Trigonal Ni2ZnAl2 from first principles

The starting structure is a calculated one from the Alexandria database (agm005939561).

Method
Structure relaxed by r2SCAN in our DFT code. Also run on that structure: the hybrid HSE06 (our DFT code). Relaxed separately: PBEsol (our DFT code) and the machine-learned potential PET-OMat-S.

Computing times, on virtual CPUs of a shared AMD EPYC server
Method | k-points | One run
r2SCAN (our DFT code) | 11×11×8 | 37 s on 1 CPU
r2SCAN (VASP) | 11×11×8 | not given
PBEsol (our DFT code) | 11×11×8 | 25 s on 1 CPU
r2SCAN (our DFT code, second run) | 11×11×8 | 20 s on 1 CPU
MS-PBEl (VASP) | 11×11×8 | not given
HSE06 (our DFT code) | 10×10×8 | 70 s on 6 CPUs
PET-OMat-S | n/a | under 1 s on 1 CPU
PBEsol+DMFT (w2dynamics) | 14×14×10 | not given
One run is the wall time to compute the 5-atom cell from scratch, at fixed geometry with those k-points, plus any analysis of its bands, orbitals and charges, which differs between methods. DMFT's k-points and times are for primitive cells, which can have fewer atoms, and one run covers its bands and all the iterations of its loop.

The properties listed below are for a state with no moment on Ni. HSE06 tends to make a metal's bands too wide and its moments too large, so a GGA is often nearer to measurement. The density of states is a broadened average over interpolated bands, and can be 20% or more from the value at the Fermi level itself.

Structure
The crystal is trigonal (P-3m1). Its primitive cell in extended XYZ format, in Å:
5
Lattice="3.9999 0 0 -2 3.464 0 0 0 4.8763" pbc="T T T"
Al 0 2.309 3.178
Al 2 1.155 1.698
Ni 0 2.309 0.738
Ni 2 1.155 4.138
Zn 0 0 0

Properties
Property | r2SCAN | HSE06 | PBEsol | PET-OMat-S
Formation energy (eV/atom) | −0.452 | n/a | −0.445 | −0.441
Volume per atom (Å³) | 13.51 | n/a | 13.44 | 13.88
Bulk modulus (GPa) | n/a | n/a | 140 | 126
Density of states at E_F (states/eV per atom) | 0.40 | 0.31 | 0.41 | n/a
Shear modulus (GPa) | n/a | n/a | 71 | 59
Debye temperature from elasticity (K) | n/a | n/a | 486 | 447
Highest phonon at Γ (cm⁻¹) | n/a | n/a | 372 | 365

It has no band gap in r2SCAN. It has none in HSE06 either. Dynamical mean-field theory (PBEsol+DMFT in w2dynamics; U = 8.5 eV and J = 0.93 eV on Ni d) describes the paramagnet at 600 K. Such results depend on U and J. The paramagnet is a Fermi liquid. It has a mass enhancement of 1.1 and no large unscreened d moment.

Stability
At 0 K, PBEsol finds no imaginary vibration at the zone centre.